Relaxed structures: AgIn2

Hydrostatic pressure was applied to AgIn2. The atoms and the lattice relaxed at each pressure.

AgIn2 (I4/mmm), at 0.5 GPa, relaxed in PBE (GPAW):
{"group": "I4/mmm", "cell": {"a": 3.274, "c": 12.835}, "sites": [["Ag", "2a", 0, 0, 0], ["In", "4e", 0, 0, 0.3457]]}

AgIn2 (I4/mmm), at 1 GPa, relaxed in PBE (GPAW):
{"group": "I4/mmm", "cell": {"a": 3.263, "c": 12.794}, "sites": [["Ag", "2a", 0, 0, 0], ["In", "4e", 0, 0, 0.3454]]}

AgIn2 (I4/mmm), at 1.5 GPa, relaxed in PBE (GPAW):
{"group": "I4/mmm", "cell": {"a": 3.253, "c": 12.756}, "sites": [["Ag", "2a", 0, 0, 0], ["In", "4e", 0, 0, 0.3452]]}

AgIn2 (I4/mmm), at 2 GPa, relaxed in PBE (GPAW):
{"group": "I4/mmm", "cell": {"a": 3.243, "c": 12.725}, "sites": [["Ag", "2a", 0, 0, 0], ["In", "4e", 0, 0, 0.345]]}
